Relaxed structures: Pt4Cu3Al

In Pt4Cu3Al, one Pt atom in 16 was replaced by Co or Au. All runs used one cell of 32 atoms, in which the atoms and the lattice relaxed.

Pt4Cu3Al (C2/m), relaxed in PBEsol:
{"group": "C2/m", "cell": {"a": 5.583, "b": 5.579, "c": 7.432, "beta": 112.0}, "sites": [["Al", "2b", 0, 0.5, 0], ["Cu", "2a", 0, 0, 0], ["Cu", "4i", 0.2491, 0, 0.4984], ["Pt", "8j", 0.1261, 0.25, 0.7522]]}

Pt4Cu3Al (C2/m), relaxed in HSE06:
{"group": "C2/m", "cell": {"a": 5.678, "b": 5.677, "c": 7.344, "beta": 112.63}, "sites": [["Al", "2b", 0, 0.5, 0], ["Cu", "2a", 0, 0, 0], ["Cu", "4i", 0.249, 0, 0.498], ["Pt", "8j", 0.1279, 0.25, 0.7557]]}

Co substituting for Pt in Pt4Cu3Al (C2/m), 1 in 16, spin-polarized, relaxed in r2SCAN:
32
Lattice="-1.9779 -1.9772 -6.9274 0.0034 7.9036 0.0005 7.9001 0.0034 0.0024" pbc="T T T"
Cu -1.967 -1.951 -6.926
Cu 1.963 -1.96 -6.915
Cu 1.977 1.962 -6.908
Cu 5.918 1.951 -6.916
Al 3.958 3.942 -6.913
Al -0.009 3.957 -6.917
Pt 1.973 0 -5.184
Co 5.924 -0.003 -5.166
Pt -0.046 1.917 -5.228
Pt 3.993 1.92 -5.201
Pt 1.974 3.953 -5.235
Pt 5.926 3.954 -5.225
Pt -0.044 5.986 -5.211
Pt 3.997 5.988 -5.238
Cu 1.959 1.991 -3.489
Cu 5.94 1.964 -3.475
Cu 0.004 3.942 -3.465
Cu 3.947 3.972 -3.467
Cu 1.987 5.914 -3.491
Cu 5.916 5.942 -3.476
Cu -0.032 0.01 -3.445
Cu 3.982 -0.016 -3.447
Pt 1.975 -0.006 -1.724
Pt 5.925 -0.003 -1.698
Pt 0.001 1.979 -1.682
Pt 3.949 1.982 -1.738
Pt 1.976 3.959 -1.705
Pt 5.926 3.962 -1.709
Pt 0.004 5.924 -1.721
Pt 3.951 5.926 -1.688
Al 2.007 1.971 -0.025
Al 5.893 1.992 -0.022

Co substituting for Pt in Pt4Cu3Al (C2/m), 1 in 16, spin-polarized, relaxed in PBEsol:
32
Lattice="-1.9661 -1.9642 -6.9052 0.002 7.8493 0.0016 7.8546 0.002 0.0023" pbc="T T T"
Cu -1.949 -1.923 -6.888
Cu 1.944 -1.948 -6.892
Cu 1.972 1.947 -6.891
Cu 5.879 1.921 -6.885
Al -0.01 3.932 -6.894
Al 3.936 3.905 -6.888
Pt 1.962 -0.001 -5.159
Co 5.889 0 -5.171
Pt -0.038 1.912 -5.205
Pt 3.962 1.914 -5.174
Pt 1.962 3.924 -5.211
Pt 5.891 3.925 -5.19
Pt -0.036 5.935 -5.18
Pt 3.964 5.936 -5.213
Cu 5.902 1.917 -3.476
Cu 1.951 1.979 -3.474
Cu 0.009 3.919 -3.456
Cu 3.918 3.941 -3.456
Cu 1.973 5.87 -3.472
Cu 5.882 5.933 -3.475
Cu -0.052 0.005 -3.446
Cu 3.979 -0.015 -3.446
Pt 1.963 -0.004 -1.738
Pt 5.892 -0.004 -1.677
Pt -0.001 1.964 -1.702
Pt 3.928 1.965 -1.731
Pt 1.963 3.929 -1.7
Pt 5.892 3.931 -1.732
Pt 0.001 5.885 -1.708
Pt 3.929 5.886 -1.693
Al 1.97 1.954 -0.007
Al 5.886 1.983 -0.003

Au substituting for Pt in Pt4Cu3Al (C2/m), 1 in 16, relaxed in r2SCAN:
32
Lattice="-1.9964 -1.9906 -6.8979 0.0047 7.9493 0.0024 7.9717 0.0047 0.0027" pbc="T T T"
Cu -1.988 1.982 -6.895
Pt 1.991 -0.001 -5.196
Pt 0.005 1.984 -5.201
Pt 3.979 1.987 -5.199
Pt 1.993 3.975 -5.195
Pt 5.98 3.977 -5.211
Pt 0.007 5.962 -5.206
Pt 3.982 5.964 -5.195
Au 5.977 0.001 -5.127
Cu 1.982 1.985 -3.461
Cu 1.993 5.964 -3.46
Cu 0.037 0.003 -3.417
Cu 3.946 -0.005 -3.421
Cu 5.991 2.035 -3.449
Cu -0.006 3.971 -3.434
Cu 3.996 3.982 -3.437
Cu 5.982 5.919 -3.448
Pt 1.99 -0.002 -1.677
Pt 5.981 0.001 -1.723
Pt 0.002 1.989 -1.677
Pt 3.986 1.992 -1.73
Pt 1.993 3.978 -1.704
Pt 5.984 3.98 -1.673
Pt 0.004 5.96 -1.705
Pt 3.988 5.962 -1.698
Cu 3.997 0.003 -0.007
Cu 7.96 0.007 -0.001
Al 2.046 1.993 -0.027
Al 5.928 1.982 -0.027
Cu 3.983 3.976 0
Al 1.996 5.959 0.002
Al 5.982 5.974 0.002

Au substituting for Pt in Pt4Cu3Al (C2/m), 1 in 16, relaxed in PBEsol:
32
Lattice="-1.9813 -1.9765 -6.8992 0.0037 7.8977 0.0013 7.9166 0.0037 0.0015" pbc="T T T"
Cu -1.975 1.973 -6.898
Pt 1.978 0 -5.188
Pt 0.005 1.973 -5.195
Pt 3.953 1.976 -5.191
Pt 1.98 3.95 -5.189
Pt 5.939 3.952 -5.203
Pt 0.007 5.923 -5.197
Pt 3.954 5.924 -5.19
Au 5.937 0.002 -5.131
Cu 1.968 1.973 -3.459
Cu 1.98 5.925 -3.459
Cu 0.033 0.005 -3.422
Cu 3.923 -0.005 -3.425
Cu 5.95 2.017 -3.449
Cu -0.006 3.944 -3.437
Cu 3.967 3.956 -3.44
Cu 5.94 5.886 -3.449
Pt 1.977 -0.001 -1.688
Pt 5.939 0.001 -1.731
Pt 0.002 1.976 -1.687
Pt 3.958 1.978 -1.737
Pt 1.979 3.952 -1.713
Pt 5.941 3.953 -1.685
Pt 0.003 5.921 -1.716
Pt 3.96 5.923 -1.707
Cu 3.968 0.003 -0.007
Cu 7.906 0.003 -0.002
Al 2.028 1.979 -0.024
Al 5.89 1.969 -0.025
Cu 3.956 3.949 -0.001
Al 1.981 5.921 0
Al 5.941 5.933 0

Au substituting for Pt in Pt4Cu3Al (C2/m), 1 in 16, relaxed in HSE06:
32
Lattice="-2.0073 -1.9994 -6.8768 0.0042 7.9808 0.0036 8.0115 0.0042 0.0039" pbc="T T T"
Cu -2.001 1.984 -6.87
Al -0.002 3.984 -6.87
Al 4.005 3.997 -6.869
Pt 2 -0.003 -5.193
Pt 0.004 1.988 -5.202
Pt 3.998 1.991 -5.196
Pt 2.002 3.99 -5.195
Pt 6.009 3.992 -5.209
Pt 0.006 5.988 -5.204
Pt 4 5.99 -5.193
Au 6.006 0 -5.114
Cu 1.99 1.994 -3.451
Cu 0.036 0 -3.406
Cu 3.966 -0.007 -3.408
Cu 6.021 2.043 -3.438
Cu -0.005 3.988 -3.425
Cu 4.013 3.999 -3.428
Cu 6.012 5.942 -3.434
Cu 2.001 5.985 -3.448
Pt 1.999 -0.003 -1.659
Pt 6.011 0 -1.699
Pt 0.001 1.998 -1.661
Pt 4.005 2 -1.713
Pt 2.002 3.994 -1.681
Pt 6.014 3.995 -1.653
Pt 0.003 5.982 -1.678
Pt 4.008 5.984 -1.675
Cu 4.016 0.004 -0.007
Cu 8.001 0.011 0.003
Al 2.062 2 -0.031
Al 5.951 1.99 -0.03
Cu 4.004 3.99 0.001
